Relaxed structures: SrInBF6

Sheets with different numbers of (001) layers were taken from layered SrInBF6, stacked as in the bulk. Indices refer to the conventional cell of the ordered crystal (P1). Each sheet stands free in vacuum, and its atoms and in-plane lattice relaxed.

A sheet of SrInBF6 (P1), 1 layer, relaxed in rVV10:
9
Lattice="5.035 0.3173 0 -1.2256 4.2697 0 0 0 18.1236" pbc="T T F"
In 2.104 2.462 6.893
F 1.151 0.559 7.497
F 3.742 2.314 8.719
Sr 4.997 0.376 9.499
F 1.308 3.489 9.481
F 1.612 1.553 10.735
B 1.361 2.938 10.849
F 0.092 3.139 11.406
F 2.388 3.607 11.507

A sheet of SrInBF6 (P1), 1 layer, relaxed in r2SCAN+rVV10:
9
Lattice="4.9578 0.3048 0 -1.2136 4.2087 0 0 0 18.1236" pbc="T T F"
In 2.16 2.431 6.888
F 1.175 0.678 7.618
F 3.643 2.3 8.707
Sr 4.89 0.392 9.524
F 1.264 3.388 9.472
F 1.643 1.501 10.728
B 1.324 2.857 10.816
F 0.048 2.992 11.345
F 2.291 3.567 11.489

A sheet of SrInBF6 (P1), 2 layers, relaxed in rVV10:
18
Lattice="5.0439 0.3251 0 -1.2213 4.2873 0 0 0 25.5379" pbc="T T F"
In 1.695 2.923 7.072
F 0.735 1.022 7.665
F 3.329 2.776 8.902
F 0.882 3.949 9.642
Sr 4.588 0.832 9.662
F 1.161 2.017 10.911
B 0.94 3.408 11.015
F -0.308 3.652 11.59
F 2.005 4.058 11.641
In 3.229 1.68 14.164
F 1.031 4.065 14.738
F -0.179 1.208 15.986
F 2.421 2.722 16.722
Sr -0.15 3.55 16.742
F 2.708 0.777 17.968
B 2.474 2.165 18.088
F 1.211 2.38 18.654
F 3.512 2.82 18.743

A sheet of SrInBF6 (P1), 2 layers, relaxed in r2SCAN+rVV10:
18
Lattice="4.9807 0.3328 0 -1.1968 4.2457 0 0 0 25.5379" pbc="T T F"
In 1.654 2.985 7.088
F 0.66 1.229 7.795
F 3.147 2.859 8.906
F 0.755 3.952 9.629
Sr 4.389 0.933 9.686
F 1.071 2.053 10.888
B 0.816 3.422 10.973
F -0.43 3.636 11.534
F 1.841 4.086 11.615
In 3.378 1.609 14.185
F 1.173 4.088 14.85
F -0.103 1.133 15.998
F 2.481 2.574 16.703
Sr -0.055 3.455 16.761
F 2.823 0.671 17.948
B 2.548 2.036 18.045
F 1.289 2.213 18.6
F 3.548 2.717 18.701
